Relaxed structures: MgZn2O3

One point defect at a time was put into strained MgZn2O3: Mg vacancy; Mg-on-Zn antisite. The perfect cell has 30 atoms. Its lattice was held, and the atoms relaxed.

A neutral Mg vacancy in MgZn2O3 (I-4m2), under -2.4% of biaxial strain in the (001) plane, 30-atom cell, spin-polarized, relaxed in PBEsol:
{"group": "I-4", "cell": {"a": 7.066, "c": 13.996}, "sites": [["Mg", "8g", 0.1078, 0.3031, 0.4993], ["O", "2d", 0, 0.5, 0.75], ["O", "4f", 0, 0.5, 0.0837], ["O", "8g", 0.0976, 0.7991, 0.5826], ["O", "8g", 0.0997, 0.7984, 0.2506], ["O", "8g", 0.1044, 0.7868, 0.9076], ["Zn", "4e", 0, 0, 0.3343], ["Zn", "8g", 0.0985, 0.2976, 0.1653], ["Zn", "8g", 0.1019, 0.2987, 0.8336]]}
